Relaxed structures: In2AlAs3

Films of In2AlAs3 with (11-20) faces were cut to different thicknesses. Each has the bulk's composition, and bare surfaces. Indices refer to the conventional cell of the ordered crystal (P3m1). On the cubic axes of the simpler crystal in which Al and In aren't told apart, (11-20) is of the type {110}. The in-plane lattice was held at the bulk's, and all atoms relaxed.

The (11-20) surface of In2AlAs3 (P3m1), 4.2 Å film, relaxed in PBEsol (Quantum ESPRESSO):
12
Lattice="10.3081 0 0 0 7.2864 0 0 0 15.1048" pbc="T T F"
As 7.884 3.849 6.144
As 1.1 1.344 6.172
As 4.298 6.295 6.384
In 10.247 3.448 7.213
Al 3.257 1.042 7.27
In 6.716 5.882 7.308
In 6.716 2.239 7.797
Al 3.257 4.685 7.835
In 10.247 7.091 7.892
As 4.298 2.652 8.721
As 1.1 4.987 8.933
As 7.884 0.206 8.96

The (11-20) surface of In2AlAs3 (P3m1), 6.3 Å film, relaxed in PBEsol (Quantum ESPRESSO):
18
Lattice="10.3081 0 0 0 7.2864 0 0 0 17.2095" pbc="T T F"
As 1.008 1.148 6.187
As 7.687 3.59 6.177
As 4.138 6.109 6.398
In 10.226 3.44 6.811
In 6.707 5.905 6.87
Al 3.288 1.035 7.016
In 0.28 0.226 8.605
As 7.919 0.198 8.605
As 4.288 2.65 8.605
In 6.978 2.677 8.605
As 1.071 4.988 8.605
Al 3.553 5.096 8.605
Al 3.288 1.035 10.193
In 6.707 5.905 10.339
In 10.226 3.44 10.398
As 4.138 6.109 10.812
As 1.008 1.148 11.023
As 7.687 3.59 11.033

The (11-20) surface of In2AlAs3 (P3m1), 8.4 Å film, relaxed in PBEsol (Quantum ESPRESSO):
24
Lattice="10.3081 0 0 0 7.2864 0 0 0 19.3143" pbc="T T F"
As 1.018 1.164 6.142
As 7.717 3.611 6.112
As 4.127 6.105 6.429
In 10.206 3.394 6.927
In 6.665 5.831 7.001
Al 3.233 0.989 7.144
In 0.158 0.113 8.413
In 6.913 2.567 8.409
Al 3.511 5.005 8.543
As 7.841 0.123 8.689
As 4.258 2.589 8.69
As 1.048 4.942 8.679
As 1.048 1.298 10.635
As 7.841 3.766 10.625
As 4.258 6.232 10.624
Al 3.511 1.362 10.771
In 0.158 3.756 10.901
In 6.913 6.21 10.905
Al 3.233 4.632 12.17
In 6.665 2.187 12.314
In 10.206 7.037 12.387
As 4.127 2.462 12.886
As 1.018 4.807 13.172
As 7.717 7.254 13.203
